Relaxed structures: Ag5Cu2

One point defect at a time was put into Ag5Cu2: Cu vacancy; Ag-on-Cu antisite; Ag interstitial. The perfect cell has 35 atoms. Its lattice was held, and the atoms relaxed.

A neutral Cu vacancy in Ag5Cu2 (C2/m), 35-atom cell, relaxed in r2SCAN:
34
Lattice="-0.3358 0 7.9369 4.7877 7.1988 0.089 -4.7877 7.1988 -0.089" pbc="T T T"
Ag -4.758 7.199 -0.079
Ag 0.006 2.865 0.001
Ag 0.006 11.533 0.001
Ag -2.212 4.338 1.216
Ag -2.203 7.199 1.167
Ag -2.212 10.06 1.216
Ag 2.588 5.762 1.288
Ag 2.588 8.636 1.288
Ag 0.371 4.336 2.507
Ag 0.363 7.199 2.535
Ag 0.371 10.062 2.507
Ag 0.427 1.411 2.596
Ag 0.427 12.986 2.596
Cu -1.69 2.84 3.381
Cu -1.804 5.832 3.444
Cu -1.804 8.565 3.444
Cu -1.69 11.557 3.381
Cu 3.057 7.199 3.48
Cu 1.382 2.978 4.533
Cu 1.382 11.419 4.533
Cu 1.386 5.751 4.554
Cu 1.386 8.647 4.554
Ag -0.686 1.427 5.397
Ag -0.75 4.326 5.395
Ag -0.695 7.199 5.424
Ag -0.75 10.071 5.395
Ag -0.686 12.97 5.397
Ag -2.922 5.782 6.559
Ag -2.922 8.616 6.559
Ag 1.907 7.199 6.745
Ag 1.871 4.315 6.765
Ag 1.871 10.083 6.765
Ag -0.339 5.756 7.92
Ag -0.339 8.642 7.92

A neutral Cu vacancy in Ag5Cu2 (C2/m), 35-atom cell, relaxed in PBEsol:
34
Lattice="-0.3484 0 7.8833 4.734 7.1061 0.0786 -4.734 7.1061 -0.0786" pbc="T T T"
Ag -4.708 7.106 -0.067
Ag 0.007 2.828 0
Ag 0.007 11.385 0
Ag -2.186 4.282 1.201
Ag -2.178 7.106 1.16
Ag -2.186 9.93 1.201
Ag 2.561 5.686 1.269
Ag 2.561 8.527 1.269
Ag 0.372 4.279 2.479
Ag 0.365 7.106 2.501
Ag 0.372 9.934 2.479
Ag 0.422 1.394 2.565
Ag 0.422 12.818 2.565
Cu -1.671 2.813 3.359
Cu -1.773 5.749 3.418
Cu 3.023 7.106 3.443
Cu -1.773 8.463 3.418
Cu -1.671 11.399 3.359
Cu 1.342 2.932 4.506
Cu 1.348 5.679 4.522
Cu 1.348 8.533 4.522
Cu 1.342 11.28 4.506
Ag -0.698 1.407 5.369
Ag -0.761 4.269 5.377
Ag -0.71 7.106 5.401
Ag -0.761 9.943 5.377
Ag -0.698 12.805 5.369
Ag -2.908 5.707 6.532
Ag -2.908 8.505 6.532
Ag 1.835 4.261 6.716
Ag 1.867 7.106 6.701
Ag 1.835 9.951 6.716
Ag -0.351 5.681 7.868
Ag -0.351 8.531 7.868

A neutral Ag-on-Cu antisite in Ag5Cu2 (C2/m), 35-atom cell, relaxed in r2SCAN:
35
Lattice="-0.3358 0 7.9369 4.7877 7.1988 0.089 -4.7877 7.1988 -0.089" pbc="T T T"
Ag -0.004 5.771 0.018
Ag -0.004 8.627 0.018
Ag -2.186 4.303 1.188
Ag -2.199 7.199 1.247
Ag -2.186 10.095 1.188
Ag 2.589 5.769 1.279
Ag 2.589 8.629 1.279
Ag 0.375 1.477 2.444
Ag 0.375 12.921 2.444
Ag 0.441 4.312 2.503
Ag 0.409 7.199 2.531
Ag 0.441 10.086 2.503
Cu -1.699 2.895 3.392
Cu -1.638 5.662 3.366
Cu -1.638 8.736 3.366
Cu -1.699 11.502 3.392
Cu 3.091 7.199 3.487
Ag -3.413 7.199 4.436
Cu 1.376 5.747 4.537
Cu 1.376 8.65 4.537
Cu 1.363 2.886 4.55
Cu 1.363 11.512 4.55
Ag -0.795 1.471 5.441
Ag -0.747 4.326 5.44
Ag -0.715 7.199 5.414
Ag -0.747 10.071 5.44
Ag -0.795 12.926 5.441
Ag 1.835 4.323 6.748
Ag -2.921 5.735 6.718
Ag 1.843 7.199 6.74
Ag -2.921 8.662 6.718
Ag 1.835 10.074 6.748
Ag -0.349 2.892 7.922
Ag -0.349 11.506 7.922
Ag 4.449 7.199 8.001

A neutral Ag-on-Cu antisite in Ag5Cu2 (C2/m), 35-atom cell, relaxed in PBEsol:
35
Lattice="-0.3484 0 7.8833 4.734 7.1061 0.0786 -4.734 7.1061 -0.0786" pbc="T T T"
Ag -0.003 5.695 0.016
Ag -0.003 8.517 0.016
Ag -2.16 4.249 1.182
Ag -2.171 7.106 1.231
Ag -2.16 9.963 1.182
Ag 2.562 5.693 1.259
Ag 2.562 8.519 1.259
Ag 0.38 1.455 2.414
Ag 0.38 12.757 2.414
Ag 0.437 4.258 2.473
Ag 0.413 7.106 2.497
Ag 0.437 9.954 2.473
Cu -1.617 5.604 3.347
Cu -1.617 8.608 3.347
Cu -1.674 2.854 3.37
Cu -1.674 11.358 3.37
Cu 3.065 7.106 3.454
Ag -3.4 7.106 4.416
Cu 1.325 2.845 4.516
Cu 1.338 5.675 4.508
Cu 1.338 8.537 4.508
Cu 1.325 11.367 4.516
Ag -0.806 1.45 5.421
Ag -0.762 4.27 5.415
Ag -0.731 7.106 5.395
Ag -0.762 9.942 5.415
Ag -0.806 12.762 5.421
Ag 1.797 4.266 6.703
Ag -2.906 5.663 6.679
Ag 1.804 7.106 6.698
Ag -2.906 8.549 6.679
Ag 1.797 9.946 6.703
Ag -0.361 2.855 7.87
Ag 4.382 7.106 7.938
Ag -0.361 11.357 7.87
